Monoclinic Sn7SiC4Ge4 from first principles

This crystal was derived from Si2CGe (Pmc21; itself made from SiC by substitution) by replacing 87.5% of the Si by Sn in an ordered pattern.

How was it computed?
The geometry is from r2SCAN (VASP, 520 eV cutoff) under symmetry constraints. Values from PBEsol (GPAW) and the machine-learned potential PET-MAD-S 1.6 follow a separate relaxation.

Computing times, on virtual CPUs of a shared Intel Xeon server
Method | k-points | One run
r2SCAN (VASP) | 6×6×6 | not given
r2SCAN (GPAW) | 6×6×6 | 16 min on 8 CPUs
PBEsol (GPAW) | 6×6×6 | 6.3 min on 8 CPUs
PET-MAD-S 1.6 | n/a | under 1 s on 1 CPU
One run is the wall time to compute the 16-atom cell from scratch, at fixed geometry with those k-points, plus any analysis of its bands, orbitals and charges, which differs between methods.

The formation energy's elemental references include diamond-cubic C. The density of states is a broadened average over interpolated bands, and can be 20% or more from the value at the Fermi level itself.

Where are the atoms?
data_Sn7SiC4Ge4
_symmetry_space_group_name_H-M 'Cm'
_symmetry_Int_Tables_number 8
_cell_length_a 12.687
_cell_length_b 7.753
_cell_length_c 9.225
_cell_angle_alpha 90
_cell_angle_beta 132.83
_cell_angle_gamma 90
loop_
_atom_site_label
_atom_site_fract_x
_atom_site_fract_y
_atom_site_fract_z
C1 0.9896 0 0.8765
C2 0.494 0 0.8546
C3 0.3894 0 0.1517
C4 0.9018 0 0.1443
Sn1 0.3681 0.2456 0.7075
Sn2 0.6711 0 0.8591
Sn3 0.164 0 0.8725
Sn4 0.5586 0 0.1434
Si1 0.0474 0 0.1302
Sn5 0.4116 0.2518 0.2912
Ge1 0.1436 0.2419 0.6651
Ge2 0.2188 0.2317 0.32

What does the calculation predict?
Property | Method and value
Formation energy (eV/atom) | r2SCAN gives 0.499, PBEsol gives 0.503, PET-MAD-S 1.6 gives 0.495
Volume per atom (Å³) | r2SCAN gives 20.80, PBEsol gives 20.55, PET-MAD-S 1.6 gives 20.76
Bulk modulus (GPa) | PET-MAD-S 1.6 gives 83
Density of states within 0.4 eV of E_F (states/eV per atom) | r2SCAN gives 0.07, PBEsol gives 0.12

It has no band gap in r2SCAN.

What is known of its stability?
At 0 K, PET-MAD-S 1.6 finds no imaginary vibration at the zone centre. In r2SCAN it is unstable against its elements.